Cs2SnCdBr3Cl3 (Pmmm)

Cs2SnCdBr3Cl3 was built from Cs2SnGeBr6 (P4/mmm; itself made from CsSnBr3 by substitution) by replacing 50% of the Br by Cl in an ordered pattern, then replacing Ge by Cd.

The geometry is from PBEsol (VASP, 500 eV cutoff) under symmetry constraints. Values from the machine-learned potential MACE-MPA-0 follow a separate relaxation.

Computing times, on virtual CPUs of a shared server
Method | k-points | One run
PBEsol (VASP) | 6×6×3 | 4.5 min on 2 CPUs
MACE-MPA-0 | n/a | under 1 s on 1 CPU
One run is the wall time to compute the 10-atom cell from scratch, at fixed geometry with those k-points, plus any analysis of its bands, orbitals and charges, which differs between methods.

The formation energy's elemental references include the Br2 molecule.

The crystal is orthorhombic, Pmmm (No. 47), with a = 5.504 Å, b = 5.679 Å, c = 10.655 Å. Its sites are Cd 1h (1/2, 1/2, 1/2); Cl 1e (0, 1/2, 0), 2t (1/2, 1/2, 0.2595); Br 1b (1/2, 0, 0), 1g (0, 1/2, 1/2), 1d (1/2, 0, 1/2); Sn 1f (1/2, 1/2, 0); Cs 2q (0, 0, 0.2569). Cd has 4 Br at 2.75 to 2.84 and 2 Cl at 2.56 Å; Sn has 2 Br at 2.84 and 4 Cl at 2.75 to 2.77 Å.

Method | Formation energy (eV/atom) | Volume per atom (Å³) | Bulk modulus (GPa)
PBEsol | −1.430 | 33.31 | n/a
MACE-MPA-0 | −1.490 | 35.61 | 22

It has no band gap in PBEsol.

At 0 K, MACE-MPA-0 finds it unstable, with imaginary vibration at the zone centre (down to 67i cm⁻¹).